Monoclinic Ga2SSeTe from first principles

The starting structure is that of Ga2Se3 (Imm2), with 1/3 of the Se replaced by Te and 1/3 of the Se replaced by S in one ordered arrangement.

Method
Structure relaxed by r2SCAN in our DFT code. Also run on that structure: the hybrid HSE06 (our DFT code). Relaxed separately: PBEsol (our DFT code).

Computing times, on virtual CPUs of a shared AMD EPYC server
Method | k-points | One run
r2SCAN (our DFT code) | 7×5×7 | 72 s on 1 CPU
PBEsol (our DFT code) | 7×5×7 | 53 s on 1 CPU
mBJ (VASP) | 7×5×7 | not given
mTASK (VASP) | 7×5×7 | not given
HSE06 (our DFT code) | 4×3×4 | 63 s on 1 CPU
DD-RSH-CAM (VASP) | 4×3×4 | not given
One run is the wall time to compute the 5-atom cell from scratch, at fixed geometry with those k-points, plus any analysis of its bands, orbitals and charges, which differs between methods. One run of DD-RSH-CAM (VASP) leaves out the run for its permittivity.

Spin-orbit coupling is left out of the properties listed below, though the crystal holds Te. The formation energy's elemental references include the S8 molecule. For the thermal conductivity, force constants were fitted to randomly displaced supercells, with k-meshes of their own, for the phonons' Boltzmann equation with three-phonon, four-phonon and isotope scattering. The crystal is perfect, ordered and at its 0 K volume, and conduction and scattering by electrons are left out. With r2SCAN or PBEsol, half of about 90 measured crystals came within a fifth and nine in ten within a factor of 2, not counting the softest and most anharmonic, for which no value is given. A random alloy can conduct several times less than an ordered one, and tens of times less if its masses differ widely. A learned potential lacks long-range dipole forces, and is typically 10 to 25% from DFT.

Structure
The crystal is monoclinic (Cm). Its primitive cell in extended XYZ format, in Å:
5
Lattice="0 3.9336 0 -2.3829 0 5.2716 4.0287 -1.9668 5.3149" pbc="T T T"
S -0.057 1.967 4.882
Ga 2.238 1.967 4.556
Ga -0.731 0 6.082
Se 3.398 1.967 6.608
Te 0.685 0 8.313

Stability
At 0 K, r2SCAN finds no imaginary vibration at the zone centre.

Properties
Method | Band gap (eV) | Formation energy (eV/atom) | Volume per atom (Å³) | Mean lattice thermal conductivity at 300 K (W/(m K))
r2SCAN | 0.99 | −0.603 | 26.67 | 6.47
HSE06 | 1.50 | n/a | n/a | n/a
PBEsol | 0.50 | −0.468 | 25.66 | n/a

In r2SCAN the gap is indirect; the valence edge is mainly Se p.